Monoclinic YLu3As2SbBi from first principles

YLu3As2SbBi was derived from La4As2SbBi (P2/m) by replacing La by Lu, then replacing 25% of the Lu by Y in an ordered pattern.

Method
VASP relaxed the cell in r2SCAN, with PBE PAW potentials (As, Y_sv, Sb, Lu, Bi_d), a 500 eV cutoff, Gaussian smearing of 0.1 eV. A copy was also relaxed with PBEsol (VASP) and the machine-learned potential PET-OMat-S.

Computing times, on virtual CPUs of a shared AMD EPYC server
Method | k-points | One run
r2SCAN (VASP) | 6×10×6 | 3.3 min on 16 CPUs
PBEsol (VASP) | 6×10×6 | 3.3 min on 8 CPUs
PET-OMat-S | n/a | under 1 s on 1 CPU
One run is the wall time to compute the 8-atom cell from scratch, at fixed geometry with those k-points, plus any analysis of its bands, orbitals and charges, which differs between methods.

The density of states is a broadened average over interpolated bands, and can be 20% or more from the value at the Fermi level itself. The k-mesh alone can make changes of about 3% in the density of states, so its trend here is hardly resolved.

Structure
data_YLu3As2SbBi
_symmetry_space_group_name_H-M 'Pm'
_symmetry_Int_Tables_number 6
_cell_length_a 7.246
_cell_length_b 4.182
_cell_length_c 7.339
_cell_angle_alpha 90
_cell_angle_beta 109.23
_cell_angle_gamma 90
loop_
_atom_site_label
_atom_site_fract_x
_atom_site_fract_y
_atom_site_fract_z
As1 0.9963 0.5 0.4961
As2 0.5016 0 0.498
Sb1 0.5045 0.5 0.0038
Y1 0.2455 0 0.7319
Lu1 0.7543 0 0.2703
Lu2 0.2596 0.5 0.2701
Lu3 0.7408 0.5 0.728
Bi1 0.9975 0 0.0019

Properties
Formation energy (eV/atom): r2SCAN gives −1.402, PBEsol gives −1.190, PET-OMat-S gives −1.164
Volume per atom (Å³): r2SCAN gives 26.25, PBEsol gives 25.27, PET-OMat-S gives 26.46
Bulk modulus (GPa): PET-OMat-S gives 67
Density of states within 0.4 eV of E_F (states/eV per atom): r2SCAN gives 0.14, PBEsol gives 0.20

It has no band gap in r2SCAN.

Stability
At 0 K, PET-OMat-S finds no imaginary vibration in a supercell of 16 atoms.